Relaxed structures: KLaHf2O6

Hydrostatic pressure was applied to KLaHf2O6. The atoms and the lattice relaxed at each pressure.

KLaHf2O6 (Fm-3m), unstable to distortion according to a learned potential, relaxed in r2SCAN (our DFT code):
{"group": "Fm-3m", "cell": {"a": 8.219}, "sites": [["Hf", "8c", 0.25, 0.25, 0.25], ["K", "4a", 0, 0, 0], ["La", "4b", 0, 0, 0.5], ["O", "24d", 0, 0.25, 0.25]]}

KLaHf2O6 (Fm-3m), unstable to distortion according to a learned potential, relaxed in r2SCAN+D3(BJ) (our DFT code):
{"group": "Fm-3m", "cell": {"a": 8.199}, "sites": [["Hf", "8c", 0.25, 0.25, 0.25], ["K", "4a", 0, 0, 0], ["La", "4b", 0, 0, 0.5], ["O", "24d", 0, 0.25, 0.25]]}

KLaHf2O6 (Fm-3m), at 3 GPa, relaxed in r2SCAN (our DFT code):
{"group": "Fm-3m", "cell": {"a": 8.175}, "sites": [["Hf", "8c", 0.25, 0.25, 0.25], ["K", "4a", 0, 0, 0], ["La", "4b", 0, 0, 0.5], ["O", "24d", 0, 0.25, 0.25]]}

KLaHf2O6 (Fm-3m), at 3 GPa, relaxed in PBE (VASP):
{"group": "Fm-3m", "cell": {"a": 8.209}, "sites": [["Hf", "8c", 0.25, 0.25, 0.25], ["K", "4a", 0, 0, 0], ["La", "4b", 0, 0, 0.5], ["O", "24d", 0, 0.25, 0.25]]}

KLaHf2O6 (Fm-3m), at 3 GPa, relaxed in r2SCAN+D3(BJ) (our DFT code):
{"group": "Fm-3m", "cell": {"a": 8.156}, "sites": [["Hf", "8c", 0.25, 0.25, 0.25], ["K", "4a", 0, 0, 0], ["La", "4b", 0, 0, 0.5], ["O", "24d", 0, 0.25, 0.25]]}

KLaHf2O6 (Fm-3m), at 6 GPa, relaxed in r2SCAN (our DFT code):
{"group": "Fm-3m", "cell": {"a": 8.134}, "sites": [["Hf", "8c", 0.25, 0.25, 0.25], ["K", "4a", 0, 0, 0], ["La", "4b", 0, 0, 0.5], ["O", "24d", 0, 0.25, 0.25]]}

KLaHf2O6 (Fm-3m), at 6 GPa, relaxed in PBE (VASP):
{"group": "Fm-3m", "cell": {"a": 8.165}, "sites": [["Hf", "8c", 0.25, 0.25, 0.25], ["K", "4a", 0, 0, 0], ["La", "4b", 0, 0, 0.5], ["O", "24d", 0, 0.25, 0.25]]}

KLaHf2O6 (Fm-3m), at 6 GPa, relaxed in r2SCAN+D3(BJ) (our DFT code):
{"group": "Fm-3m", "cell": {"a": 8.115}, "sites": [["Hf", "8c", 0.25, 0.25, 0.25], ["K", "4a", 0, 0, 0], ["La", "4b", 0, 0, 0.5], ["O", "24d", 0, 0.25, 0.25]]}

KLaHf2O6 (Fm-3m), at 9 GPa, relaxed in r2SCAN (our DFT code):
{"group": "Fm-3m", "cell": {"a": 8.095}, "sites": [["Hf", "8c", 0.25, 0.25, 0.25], ["K", "4a", 0, 0, 0], ["La", "4b", 0, 0, 0.5], ["O", "24d", 0, 0.25, 0.25]]}

KLaHf2O6 (Fm-3m), at 9 GPa, relaxed in PBE (VASP):
{"group": "Fm-3m", "cell": {"a": 8.124}, "sites": [["Hf", "8c", 0.25, 0.25, 0.25], ["K", "4a", 0, 0, 0], ["La", "4b", 0, 0, 0.5], ["O", "24d", 0, 0.25, 0.25]]}

KLaHf2O6 (Fm-3m), at 9 GPa, relaxed in r2SCAN+D3(BJ) (our DFT code):
{"group": "Fm-3m", "cell": {"a": 8.078}, "sites": [["Hf", "8c", 0.25, 0.25, 0.25], ["K", "4a", 0, 0, 0], ["La", "4b", 0, 0, 0.5], ["O", "24d", 0, 0.25, 0.25]]}

KLaHf2O6 (Fm-3m), at 12 GPa, relaxed in r2SCAN (our DFT code):
{"group": "Fm-3m", "cell": {"a": 8.059}, "sites": [["Hf", "8c", 0.25, 0.25, 0.25], ["K", "4a", 0, 0, 0], ["La", "4b", 0, 0, 0.5], ["O", "24d", 0, 0.25, 0.25]]}

KLaHf2O6 (Fm-3m), at 12 GPa, relaxed in PBE (VASP):
{"group": "Fm-3m", "cell": {"a": 8.086}, "sites": [["Hf", "8c", 0.25, 0.25, 0.25], ["K", "4a", 0, 0, 0], ["La", "4b", 0, 0, 0.5], ["O", "24d", 0, 0.25, 0.25]]}

KLaHf2O6 (Fm-3m), at 12 GPa, relaxed in r2SCAN+D3(BJ) (our DFT code):
{"group": "Fm-3m", "cell": {"a": 8.042}, "sites": [["Hf", "8c", 0.25, 0.25, 0.25], ["K", "4a", 0, 0, 0], ["La", "4b", 0, 0, 0.5], ["O", "24d", 0, 0.25, 0.25]]}
